La2S2HF (Ama2)

This crystal was derived from La2Se2HF (P-6m2) by replacing Se by S, then rearranging the H and F atoms into a pattern of space group Ama2.

How was it computed?
HSE06: hybrid DFT (our DFT code), gave the structure
r2SCAN: meta-GGA DFT (our DFT code), relaxed for itself

Computing times, on virtual CPUs of a shared AMD EPYC server
Method | k-points | One run
HSE06 (our DFT code) | 3×3×3 | 2.6 min on 2 CPUs
HSE06 (VASP) | 2×2×2 | not given
r2SCAN (our DFT code) | 3×3×3 | 2.3 min on 1 CPU
r2SCAN+SOC (our DFT code) | 3×3×3 | 2.1 min on 4 CPUs
MGGAC (VASP) | 3×3×3 | not given
One run is the wall time to compute the 24-atom cell from scratch, at fixed geometry with those k-points, plus any analysis of its bands, orbitals and charges, which differs between methods. Semilocal runs correct the energies, forces and stresses of HSE06 (VASP) for a coarse k-mesh, and a single run's time leaves them out.

The formation energy's elemental references include the S8 molecule.

What does the calculation predict?
Method | Band gap (eV) | Formation energy (eV/atom) | Volume per atom (Å³) | Harmonic-mean electron mass (m_e)
HSE06 | 3.18 | −2.550 | 18.77 | n/a
r2SCAN | 2.62 | −2.649 | 18.96 | 0.481

In HSE06 the gap is direct in this ordered cell; the valence edge is mainly S p; the conduction edge is mainly La d. The hybrid M08-HX in the program VASP has no result, as it failed a test of convergence.

What is known of its stability?
At 0 K, PBEsol in our DFT code finds no imaginary vibration at the zone centre. In HSE06 another ordering, of space group Pmmn, lies 4 meV/atom lower.

Where are the atoms?
{"space_group": "Ama2 (No. 40)", "abc_angstrom": [7.692, 14.223, 8.237], "angles": [90, 90, 90], "sites": [["H", "4b", 0.25, 0.1667, 0.1653], ["H", "4b", 0.75, 0.0836, 0.4161], ["F", "4b", 0.25, 0.4173, 0.4175], ["F", "4b", 0.25, 0.1671, 0.6677], ["S", "8c", 0.5036, 0.2477, 0.4171], ["S", "4a", 0, 0, 0.6591], ["S", "4a", 0, 0, 0.173], ["La", "4b", 0.75, 0.1656, 0.1719], ["La", "4b", 0.25, 0.0819, 0.415], ["La", "4b", 0.25, 0.0853, 0.9187], ["La", "4b", 0.25, 0.3333, 0.1617]]}